Monoclinic CsK3S6 from first principles

This crystal was derived from Rb2Se3 (Cmc21) by replacing 25% of the Rb by Cs in an ordered pattern, then replacing Rb by K, then replacing Se by S.

PBEsol: plane-wave DFT (GPAW), gave the structure
HSE06: hybrid DFT (VASP), at the PBEsol geometry
PET-OMAD-S+D3(BJ): machine-learned potential, relaxed for itself

Computing times, on virtual CPUs of a shared server
Method | k-points | One run
PBEsol (GPAW) | 4×4×3 | 3.5 min on 2 CPUs
mBJ (VASP) | 4×4×3 | not given
HSE06 (VASP) | 2×2×2 | not given
PET-OMAD-S+D3(BJ) | n/a | under 1 s on 1 CPU
One run is the wall time to compute the 10-atom cell from scratch, at fixed geometry with those k-points, plus any analysis of its bands, orbitals and charges, which differs between methods.

The HSE06 k-mesh misses a band edge, which was reached by a step of 0.08 eV along the PBEsol bands. The formation energy's elemental references include the S8 molecule.

The crystal is monoclinic (Cm). Its primitive cell in POSCAR format:
CsK3S6
1.0
-6.2131 -0.1549 -0.029
1.9985 -5.885 0.029
0.1047 -0.0731 7.5049
S Cs K
6 1 3
Direct
0.0629 0.3868 0.8471
0.9405 0.6057 0.3189
0.6132 0.9371 0.8471
0.3943 0.0595 0.3189
0.2064 0.7936 0.4806
0.7928 0.2072 0.0052
0.5646 0.4354 0.6694
0.4241 0.5759 0.1714
0.1027 0.8973 0.9502
0.8985 0.1015 0.4452

At 0 K, PET-OMAD-S+D3(BJ) finds no imaginary vibration in a supercell of 80 atoms.

Band gap (eV): PBEsol gives 1.29, HSE06 gives 2.50
Formation energy (eV/atom): PBEsol gives −0.849, PET-OMAD-S+D3(BJ) gives −1.016
Volume per atom (Å³): PBEsol gives 27.67, PET-OMAD-S+D3(BJ) gives 25.64
Bulk modulus (GPa): PET-OMAD-S+D3(BJ) gives 22

In PBEsol the gap is indirect; the valence edge is mainly S p; the conduction edge is mainly S p and S s.